Relaxed structures: BN

One point defect at a time was put into BN: B vacancy (site 1 of 2); N vacancy (site 2 of 2). The perfect cell has 48 atoms. Its lattice was held, and the atoms relaxed.

A neutral N vacancy (site 2 of 2) in BN (P-6m2), 48-atom cell, spin-polarized, relaxed in rev-vdW-DF2 (VASP):
{"group": "R32", "cell": {"a": 8.697, "c": 19.437}, "sites": [["B", "9d", 0, 0.3334, 0], ["B", "9d", 0, 0.8333, 0], ["B", "9e", 0, 0.1545, 0.5], ["B", "9e", 0, 0.6653, 0.5], ["B", "18f", 0, 0.8334, 0.6673], ["B", "18f", 0.0031, 0.1703, 0.1666], ["N", "6c", 0, 0, 0.1665], ["N", "9d", 0, "1/6", 0], ["N", "9d", 0, 0.6667, 0], ["N", "9e", 0, 0.498, 0.5], ["N", "18f", 0, 0.1667, 0.3322], ["N", "18f", 0.007, 0.505, 0.1667]]}
